Hexagonal Zr2Ir2GaAl from first principles

This crystal was modelled from Zr2Pt2GaAl (P-6m2) by replacing Pt by Ir.

We optimised the atoms and lattice with plane-wave r2SCAN in VASP, keeping the symmetry. We then ran the hybrid HSE06 (VASP) and RPA@r2SCAN (VASP) on the result. For comparison we relaxed it with PBEsol (GPAW).

Computing times, on virtual CPUs of a shared AMD EPYC server
Method | k-points | One run
r2SCAN (VASP) | 10×10×7 | not given
r2SCAN (GPAW) | 10×10×7 | 2.7 min on 6 CPUs
PBEsol (GPAW) | 10×10×7 | 3.9 min on 2 CPUs
r2SCAN+rVV10 (VASP) | 10×10×7 | not given
rMGGAC (VASP) | 10×10×7 | not given
HSE06 (VASP) | 8×8×6 | not given
HSE03 (VASP) | 8×8×6 | not given
RPA@r2SCAN (VASP) | n/a | not given
One run is the wall time to compute the 6-atom cell from scratch, at fixed geometry with those k-points, plus any analysis of its bands, orbitals and charges, which differs between methods. HSE06 (VASP) takes its exact exchange from every second k-point along each axis. HSE03 (VASP) takes its exact exchange from every second k-point along each axis. The RPA's time for a cell covers about twenty starts of its program, on the primitive cell and several k-meshes, which count as one run.

The RPA's numerical error is about 5 meV per atom in a crystal with a clear gap and 15 in one without, or at times three times that, so it doesn't resolve smaller differences. HSE06 tends to make a metal's bands too wide and its moments too large, so a GGA is often nearer to measurement. The density of states is a broadened average over interpolated bands, and can be 20% or more from the value at the Fermi level itself.

Property | r2SCAN | HSE06 | PBEsol | RPA@r2SCAN
Formation energy (eV/atom) | −0.870 | n/a | −0.777 | −0.803
Volume per atom (Å³) | 17.08 | n/a | 16.41 | n/a
Density of states at E_F (states/eV per atom) | 0.61 | 0.41 | 0.63 | n/a

It has no band gap in r2SCAN, and the states at the Fermi level are mainly Zr d and Ir d. It has none in HSE06 or HSE03 either.

At 0 K, the machine-learned potential PET-OMAD-S finds it unstable, with imaginary vibration at the zone centre (down to 72i cm⁻¹).

The crystal is hexagonal, P-6m2 (No. 187), with a = 4.383 Å, c = 6.158 Å. Its sites are Al 1e (2/3, 1/3, 0); Ga 1d (1/3, 2/3, 1/2); Zr 2g (0, 0, 0.252); Ir 1c (1/3, 2/3, 0), 1f (2/3, 1/3, 1/2).